Ge3C2Si (P63/mmc)

Ge3C2Si was built from Ti3C2Si (P63/mmc) by replacing Ti by Ge.

How was it computed?
The geometry is from PBEsol (420 eV cutoff) under symmetry constraints. Values from the machine-learned potential SevenNet-l3i5 and r2SCAN follow a separate relaxation.

Computing times, on virtual CPUs of a shared Intel Xeon (Granite Rapids) server
Method | k-points | One run
PBEsol | 15×15×2 | 79 s on 1 CPU
r2SCAN | 15×15×2 | 51 s on 1 CPU
SevenNet-l3i5 | n/a | under 1 s on 1 CPU
One run is the wall time to compute the 12-atom cell from scratch, at fixed geometry with those k-points, plus any analysis of its bands, orbitals and charges, which differs between methods.

A machine-learned potential finds that this structure, once disturbed, distorts and gains at least 398 meV per atom. The density of states is a broadened average over interpolated bands, and can be 20% or more from the value at the Fermi level itself. PBEsol: This metal's shear constants change too much with the k-mesh or smearing to give. The formation energy's elemental references include diamond-cubic C.

Where are the atoms?
Hexagonal, P63/mmc (No. 194), with a = 3.142 Å, c = 17.726 Å
C 4f (1/3, 2/3, 0.0788)
Si 2b (0, 0, 1/4)
Ge 4f (2/3, 1/3, 0.1377), 2a (0, 0, 0)

What is known of its stability?
At 0 K, PBEsol finds it unstable, with imaginary vibration at the zone centre (down to 50i cm⁻¹). In PBEsol it is unstable against its elements.

What does the calculation predict?
Formation energy (eV/atom): PBEsol gives 0.836, SevenNet-l3i5 gives 0.882, r2SCAN gives 0.999
Volume per atom (Å³): PBEsol gives 12.63, SevenNet-l3i5 gives 13.23, r2SCAN gives 12.80
Bulk modulus (GPa): PBEsol gives 112, SevenNet-l3i5 gives 124
Density of states within 0.4 eV of E_F (states/eV per atom): PBEsol gives 0.27, r2SCAN gives 0.25
Highest phonon at Γ (cm⁻¹): PBEsol gives 377, SevenNet-l3i5 gives 307

It has no band gap in PBEsol.